Relaxed structures: HgO

Superlattices of HgO and CdO were built with (010) interfaces. Each has n planes of Hg and then n of Cd, and n was varied. Each stands free: its atoms and lattice relaxed, so the two kinds of layer share one in-plane lattice. The two pure crystals are given unstrained, in the same structure.

HgO (Pnma), relaxed in LDA (SIESTA):
{"group": "Pnma", "cell": {"a": 6.594, "b": 5.052, "c": 3.432}, "sites": [["Hg", "4c", 0.1185, 0.75, 0.7502], ["O", "4c", 0.1327, 0.25, 0.8626]]}

CdHgO2 (Pmma), 1 + 1 superlattice, relaxed in r2SCAN+D3(BJ) (VASP):
{"group": "Pmma", "cell": {"a": 6.72, "b": 4.911, "c": 3.359}, "sites": [["Cd", "2e", 0.25, 0, 0.0026], ["Hg", "2d", 0, 0.5, 0.5], ["O", "2c", 0, 0, 0.5], ["O", "2f", 0.25, 0.5, 0.0689]]}

CdHgO2 (Pmma), 1 + 1 superlattice, relaxed in rev-vdW-DF2 (VASP):
{"group": "Pmma", "cell": {"a": 6.794, "b": 4.915, "c": 3.393}, "sites": [["Cd", "2e", 0.25, 0, 0.0022], ["Hg", "2d", 0, 0.5, 0.5], ["O", "2c", 0, 0, 0.5], ["O", "2f", 0.25, 0.5, 0.0667]]}

CdHgO2 (P21/c), 2 + 2 superlattice, relaxed in r2SCAN+D3(BJ) (VASP):
{"group": "P2_1/c", "cell": {"a": 10.193, "b": 3.353, "c": 6.672, "beta": 90.28}, "sites": [["Cd", "4e", 0.3835, 0.7475, 0.3741], ["Hg", "4e", 0.1354, 0.249, 0.6219], ["O", "4e", 0.1412, 0.6288, 0.372], ["O", "4e", 0.3871, 0.2495, 0.6242]]}

CdHgO2 (P21/c), 2 + 2 superlattice, relaxed in rev-vdW-DF2 (VASP):
{"group": "P2_1/c", "cell": {"a": 10.249, "b": 3.384, "c": 6.725, "beta": 90.31}, "sites": [["Cd", "4e", 0.3835, 0.747, 0.374], ["Hg", "4e", 0.1354, 0.2491, 0.6216], ["O", "4e", 0.1408, 0.6297, 0.3717], ["O", "4e", 0.3871, 0.2488, 0.624]]}

CdHgO2 (P21/c), 2 + 2 superlattice, relaxed in LDA (SIESTA):
{"group": "P2_1/c", "cell": {"a": 9.641, "b": 3.322, "c": 6.62, "beta": 90.07}, "sites": [["Cd", "4e", 0.3785, 0.7494, 0.3748], ["Hg", "4e", 0.1294, 0.2487, 0.6241], ["O", "4e", 0.1334, 0.6732, 0.3742], ["O", "4e", 0.3823, 0.2478, 0.6248]]}

CdO (Fm-3m), relaxed in r2SCAN+D3(BJ) (VASP):
{"group": "Fm-3m", "cell": {"a": 4.706}, "sites": [["Cd", "4a", 0, 0, 0], ["O", "4b", 0, 0, 0.5]]}
